Relaxed structures: FeNiB

Biaxial strain was applied to FeNiB in the (100) plane. Positive strain is tensile. Indices refer to the conventional cell of the ordered crystal (Fmmm). On the tetragonal axes of the simpler crystal in which Fe and Ni aren't told apart, (100) is of the type {001}. The atoms and the rest of the lattice relaxed, so that the only stress is the imposed one.

FeNiB (Fmmm), -0.5% biaxial strain in the (100) plane, spin-polarized, relaxed in PBEsol (Quantum ESPRESSO):
{"group": "Fmmm", "cell": {"a": 4.169, "b": 6.934, "c": 7.088}, "sites": [["B", "8f", 0.25, 0.25, 0.25], ["Fe", "8h", 0, 0.1676, 0], ["Ni", "8i", 0, 0, 0.332]]}

FeNiB (Fmmm), -1% biaxial strain in the (100) plane, spin-polarized, relaxed in PBEsol (Quantum ESPRESSO):
{"group": "Fmmm", "cell": {"a": 4.189, "b": 6.899, "c": 7.052}, "sites": [["B", "8f", 0.25, 0.25, 0.25], ["Fe", "8h", 0, 0.1679, 0], ["Ni", "8i", 0, 0, 0.3315]]}

FeNiB (Fmmm), -1.5% biaxial strain in the (100) plane, spin-polarized, relaxed in PBEsol (Quantum ESPRESSO):
{"group": "Fmmm", "cell": {"a": 4.21, "b": 6.864, "c": 7.017}, "sites": [["B", "8f", 0.25, 0.25, 0.25], ["Fe", "8h", 0, 0.1682, 0], ["Ni", "8i", 0, 0, 0.331]]}

FeNiB (Fmmm), -1.5% biaxial strain in the (100) plane, other dimensions held, spin-polarized, relaxed in PBEsol (Quantum ESPRESSO):
{"group": "Fmmm", "cell": {"a": 4.148, "b": 6.864, "c": 7.017}, "sites": [["B", "8f", 0.25, 0.25, 0.25], ["Fe", "8h", 0, 0.1672, 0], ["Ni", "8i", 0, 0, 0.3322]]}
